Relaxed structures: HfZr3O8

One point defect at a time was put into HfZr3O8: O vacancy (site 1 of 6); O vacancy (site 2 of 6); O vacancy (site 6 of 6). The perfect cell has 24 atoms. Its lattice was held, and the atoms relaxed.

HfZr3O8 (Pmm2), relaxed in LDA (Quantum ESPRESSO):
{"group": "Pmm2", "cell": {"a": 3.553, "b": 7.106, "c": 5.105}, "sites": [["Hf", "1b", 0, 0.5, 0.001], ["O", "1c", 0.5, 0, 0.2074], ["O", "1c", 0.5, 0, 0.707], ["O", "1d", 0.5, 0.5, 0.2057], ["O", "1d", 0.5, 0.5, 0.7092], ["O", "2g", 0, 0.2511, 0.7934], ["O", "2g", 0, 0.252, 0.2919], ["Zr", "1a", 0, 0, 0.999], ["Zr", "2h", 0.5, 0.2507, 0.5]]}

A neutral O vacancy (site 1 of 6) in HfZr3O8 (Pmm2), 24-atom cell, relaxed in LDA (Quantum ESPRESSO):
23
Lattice="-3.5533 0 -5.1048 3.5533 0 -5.1048 0 -7.1057 0" pbc="T T T"
O 0 -1.787 -8.743
Zr -1.717 -5.332 -7.678
Zr 1.717 -5.332 -7.678
Zr -1.764 -1.782 -7.642
Zr 1.764 -1.782 -7.642
O -1.769 -3.541 -6.594
O 1.769 -3.541 -6.594
O -1.76 -0.012 -6.603
O 1.76 -0.012 -6.603
O 0 -5.317 -6.203
O 0 -1.788 -6.153
Zr 0 -7.089 -5.108
Hf 0 -3.575 -5.078
O -1.817 -3.641 -4.056
O 1.817 -3.641 -4.056
O -1.787 -7.032 -4.045
O 1.787 -7.032 -4.045
O 0 -5.302 -3.587
O 0 -1.816 -3.638
O 0 -1.773 -1.098
O 0 -5.318 -0.913
Hf 0 -3.51 -0.029
Zr 0 -0.001 -0.006

A neutral O vacancy (site 2 of 6) in HfZr3O8 (Pmm2), 24-atom cell, relaxed in LDA (Quantum ESPRESSO):
23
Lattice="-3.5533 0 -5.1048 3.5533 0 -5.1048 0 -7.1057 0" pbc="T T T"
Hf 0 -3.551 -10.188
Zr 0 0 -10.182
O 0 -5.36 -8.669
O 0 -1.768 -8.714
Zr -1.765 -1.781 -7.648
Zr 1.765 -1.781 -7.648
O -1.741 -7.072 -6.605
O 1.741 -7.072 -6.605
O -1.666 -3.581 -6.586
O 1.666 -3.581 -6.586
O 0 -1.746 -6.133
Zr 0 -6.999 -5.174
Hf 0 -3.53 -5.103
O -1.81 -3.56 -4.054
O 1.81 -3.56 -4.054
O -1.759 -0.027 -4.055
O 1.759 -0.027 -4.055
O 0 -5.306 -3.713
O 0 -1.914 -3.545
Zr -1.761 -5.319 -2.572
Zr 1.761 -5.319 -2.572
O 0 -5.301 -1.071
O 0 -1.792 -1.034

A neutral O vacancy (site 6 of 6) in HfZr3O8 (Pmm2), 24-atom cell, relaxed in LDA (Quantum ESPRESSO):
23
Lattice="-3.5533 0 -5.1048 3.5533 0 -5.1048 0 -7.1057 0" pbc="T T T"
O 0.022 -5.239 -8.72
O 0.022 -1.867 -8.72
Zr 1.777 -5.33 -7.646
Zr 1.777 -1.776 -7.646
O 1.777 -3.553 -6.691
O -1.777 0 -6.615
O 1.777 0 -6.571
O -1.777 -3.553 -6.536
O -0.016 -5.327 -6.155
O -0.016 -1.778 -6.155
Hf -3.495 -3.553 -5.074
Hf -0.058 -3.553 -5.074
Zr -0.009 0 -5.128
O 1.777 -3.553 -4.081
O -1.777 0 -4.037
O 1.777 0 -4.029
O -0.022 -5.239 -3.615
O -0.022 -1.867 -3.615
Zr 1.777 -5.307 -2.563
Zr 1.777 -1.798 -2.563
O 0.016 -5.327 -1.05
O 0.016 -1.778 -1.05
Zr 0.009 0 -0.023
